Relaxed structures: TaNbW2

A uniaxial stress strained TaNbW2 along [010]. Positive strain is tensile. Indices refer to the conventional cell of the ordered crystal (P2/m). The atoms and the rest of the lattice relaxed, so that the only stress is the imposed one.

TaNbW2 (P2/m), -3% uniaxial strain along [010], relaxed in PBE (VASP):
{"group": "P2/m", "cell": {"a": 2.844, "b": 4.433, "c": 5.422, "beta": 99.69}, "sites": [["Nb", "1e", 0.5, 0.5, 0], ["Ta", "1f", 0, 0.5, 0.5], ["W", "2m", 0.254, 0, 0.2498]]}

TaNbW2 (P2/m), -1.5% uniaxial strain along [010], relaxed in PBE (VASP):
{"group": "P2/m", "cell": {"a": 2.827, "b": 4.502, "c": 5.393, "beta": 99.67}, "sites": [["Nb", "1e", 0.5, 0.5, 0], ["Ta", "1f", 0, 0.5, 0.5], ["W", "2m", 0.2537, 0, 0.2499]]}

TaNbW2 (P2/m), +1.5% uniaxial strain along [010], relaxed in PBE (VASP):
{"group": "P2/m", "cell": {"a": 2.793, "b": 4.639, "c": 5.341, "beta": 99.9}, "sites": [["Nb", "1e", 0.5, 0.5, 0], ["Ta", "1f", 0, 0.5, 0.5], ["W", "2m", 0.2535, 0, 0.2502]]}

TaNbW2 (P2/m), +3% uniaxial strain along [010], relaxed in PBE (VASP):
{"group": "P2/m", "cell": {"a": 2.776, "b": 4.708, "c": 5.322, "beta": 100.1}, "sites": [["Nb", "1e", 0.5, 0.5, 0], ["Ta", "1f", 0, 0.5, 0.5], ["W", "2m", 0.2535, 0, 0.2503]]}

TaNbW2 (P2/m), +3% uniaxial strain along [010], other dimensions held, relaxed in PBE (VASP):
{"group": "P2/m", "cell": {"a": 2.811, "b": 4.708, "c": 5.365, "beta": 99.72}, "sites": [["Nb", "1e", 0.5, 0.5, 0], ["Ta", "1f", 0, 0.5, 0.5], ["W", "2m", 0.2536, 0, 0.2503]]}
